Computed properties of Cs2Tl3Br5 (C2/m)

This crystal was derived from Cs2Tl3I5 (C2/m) by replacing I by Br.

VASP relaxed the cell in HSE06, with PBE PAW potentials (Br, Cs_sv, Tl_d), a 450 eV cutoff, Gaussian smearing of 0.02 eV, 25% exact exchange screened at 0.2 1/Å, and energies, forces and stresses corrected to twice the k-points along each axis by r2SCAN's change. A copy was also relaxed with r2SCAN (VASP) and the machine-learned potential PET-MAD-S 1.6+D3(BJ).

Computing times, on virtual CPUs of a shared Intel Xeon server
Method | k-points | One run
HSE06 (VASP) | 3×3×3 | 7.4 min on 16 CPUs
r2SCAN (VASP) | 5×5×5 | 3.8 min on 8 CPUs
PET-MAD-S 1.6+D3(BJ) | n/a | under 1 s on 1 CPU
One run is the wall time to compute the 10-atom cell from scratch, at fixed geometry with those k-points, plus any analysis of its bands, orbitals and charges, which differs between methods. Semilocal runs correct the energies, forces and stresses of HSE06 (VASP) for a coarse k-mesh, and a single run's time leaves them out.

Spin-orbit coupling is left out of the properties listed below, though the crystal holds Tl. The formation energy's elemental references include the Br2 molecule. The HSE06 k-mesh is coarse, which can put its gap about 0.1 eV off.

Property | Method and value
Band gap (eV) | HSE06 gives 3.79, r2SCAN gives 3.21
Formation energy (eV/atom) | HSE06 gives −1.361, r2SCAN gives −1.469, PET-MAD-S 1.6+D3(BJ) gives −1.527
Volume per atom (Å³) | HSE06 gives 43.52, r2SCAN gives 42.11, PET-MAD-S 1.6+D3(BJ) gives 40.72
Bulk modulus (GPa) | PET-MAD-S 1.6+D3(BJ) gives 15
Harmonic-mean electron mass (m_e) | r2SCAN gives 0.874

In HSE06 the gap is nearly direct.

At 0 K, PET-MAD-S 1.6+D3(BJ) finds no imaginary vibration in a supercell of 20 atoms.

The crystal is monoclinic (C2/m). Its primitive cell in POSCAR format:
Cs2Tl3Br5
1.0
0 -4.8808 0
-8.7584 2.4404 0.0053
-1.4089 2.4404 -10.1795
Br Cs Tl
5 2 3
Direct
0.5 0.5 0.5
0.7973 0.8983 0.6964
0.2027 0.1017 0.3036
0.593 0.2716 0.9144
0.407 0.7284 0.0856
0.831 0.4278 0.2342
0.169 0.5722 0.7658
0 0 0
0.6139 0.8571 0.3707
0.3861 0.1429 0.6293

Cs has 7 Br at 3.73 to 3.78 Å.